Relaxed structures: Sc2Ag3

Hydrostatic pressure was applied to Sc2Ag3. The atoms and the lattice relaxed at each pressure.

Sc2Ag3 (I4/mmm), relaxed in mBEEF (VASP):
{"group": "I4/mmm", "cell": {"a": 3.502, "c": 15.737}, "sites": [["Ag", "2a", 0, 0, 0], ["Ag", "4e", 0, 0, 0.2029], ["Sc", "4e", 0, 0, 0.3944]]}

Sc2Ag3 (I4/mmm), at 2.5 GPa, relaxed in r2SCAN (our DFT code):
{"group": "I4/mmm", "cell": {"a": 3.467, "c": 15.535}, "sites": [["Ag", "2a", 0, 0, 0], ["Ag", "4e", 0, 0, 0.2025], ["Sc", "4e", 0, 0, 0.3939]]}

Sc2Ag3 (I4/mmm), at 2.5 GPa, relaxed in PBEsol (our DFT code):
{"group": "I4/mmm", "cell": {"a": 3.446, "c": 15.282}, "sites": [["Ag", "2a", 0, 0, 0], ["Ag", "4e", 0, 0, 0.2022], ["Sc", "4e", 0, 0, 0.3938]]}

Sc2Ag3 (I4/mmm), at 2.5 GPa, relaxed in mBEEF (VASP):
{"group": "I4/mmm", "cell": {"a": 3.473, "c": 15.567}, "sites": [["Ag", "2a", 0, 0, 0], ["Ag", "4e", 0, 0, 0.2026], ["Sc", "4e", 0, 0, 0.3945]]}

Sc2Ag3 (I4/mmm), at 2.5 GPa, relaxed in HSE06 (our DFT code):
{"group": "I4/mmm", "cell": {"a": 3.496, "c": 15.487}, "sites": [["Ag", "2a", 0, 0, 0], ["Ag", "4e", 0, 0, 0.2022], ["Sc", "4e", 0, 0, 0.3946]]}

Sc2Ag3 (I4/mmm), at 5 GPa, relaxed in r2SCAN (our DFT code):
{"group": "I4/mmm", "cell": {"a": 3.441, "c": 15.416}, "sites": [["Ag", "2a", 0, 0, 0], ["Ag", "4e", 0, 0, 0.2024], ["Sc", "4e", 0, 0, 0.394]]}

Sc2Ag3 (I4/mmm), at 5 GPa, relaxed in PBEsol (our DFT code):
{"group": "I4/mmm", "cell": {"a": 3.421, "c": 15.173}, "sites": [["Ag", "2a", 0, 0, 0], ["Ag", "4e", 0, 0, 0.2021], ["Sc", "4e", 0, 0, 0.394]]}

Sc2Ag3 (I4/mmm), at 5 GPa, relaxed in mBEEF (VASP):
{"group": "I4/mmm", "cell": {"a": 3.443, "c": 15.469}, "sites": [["Ag", "2a", 0, 0, 0], ["Ag", "4e", 0, 0, 0.2025], ["Sc", "4e", 0, 0, 0.3946]]}

Sc2Ag3 (I4/mmm), at 5 GPa, relaxed in HSE06 (our DFT code):
{"group": "I4/mmm", "cell": {"a": 3.469, "c": 15.35}, "sites": [["Ag", "2a", 0, 0, 0], ["Ag", "4e", 0, 0, 0.2021], ["Sc", "4e", 0, 0, 0.3947]]}

Sc2Ag3 (I4/mmm), at 7.5 GPa, relaxed in r2SCAN (our DFT code):
{"group": "I4/mmm", "cell": {"a": 3.418, "c": 15.309}, "sites": [["Ag", "2a", 0, 0, 0], ["Ag", "4e", 0, 0, 0.2023], ["Sc", "4e", 0, 0, 0.3942]]}

Sc2Ag3 (I4/mmm), at 7.5 GPa, relaxed in PBEsol (our DFT code):
{"group": "I4/mmm", "cell": {"a": 3.399, "c": 15.074}, "sites": [["Ag", "2a", 0, 0, 0], ["Ag", "4e", 0, 0, 0.202], ["Sc", "4e", 0, 0, 0.3941]]}

Sc2Ag3 (I4/mmm), at 7.5 GPa, relaxed in mBEEF (VASP):
{"group": "I4/mmm", "cell": {"a": 3.416, "c": 15.386}, "sites": [["Ag", "2a", 0, 0, 0], ["Ag", "4e", 0, 0, 0.2024], ["Sc", "4e", 0, 0, 0.3947]]}

Sc2Ag3 (I4/mmm), at 7.5 GPa, relaxed in HSE06 (our DFT code):
{"group": "I4/mmm", "cell": {"a": 3.446, "c": 15.225}, "sites": [["Ag", "2a", 0, 0, 0], ["Ag", "4e", 0, 0, 0.2021], ["Sc", "4e", 0, 0, 0.3948]]}

Sc2Ag3 (I4/mmm), at 10 GPa, relaxed in r2SCAN (our DFT code):
{"group": "I4/mmm", "cell": {"a": 3.396, "c": 15.209}, "sites": [["Ag", "2a", 0, 0, 0], ["Ag", "4e", 0, 0, 0.2022], ["Sc", "4e", 0, 0, 0.3943]]}

Sc2Ag3 (I4/mmm), at 10 GPa, relaxed in PBEsol (our DFT code):
{"group": "I4/mmm", "cell": {"a": 3.378, "c": 14.981}, "sites": [["Ag", "2a", 0, 0, 0], ["Ag", "4e", 0, 0, 0.2019], ["Sc", "4e", 0, 0, 0.3943]]}

Sc2Ag3 (I4/mmm), at 10 GPa, relaxed in mBEEF (VASP):
{"group": "I4/mmm", "cell": {"a": 3.391, "c": 15.309}, "sites": [["Ag", "2a", 0, 0, 0], ["Ag", "4e", 0, 0, 0.2024], ["Sc", "4e", 0, 0, 0.3947]]}

Sc2Ag3 (I4/mmm), at 10 GPa, relaxed in HSE06 (our DFT code):
{"group": "I4/mmm", "cell": {"a": 3.425, "c": 15.11}, "sites": [["Ag", "2a", 0, 0, 0], ["Ag", "4e", 0, 0, 0.202], ["Sc", "4e", 0, 0, 0.3949]]}
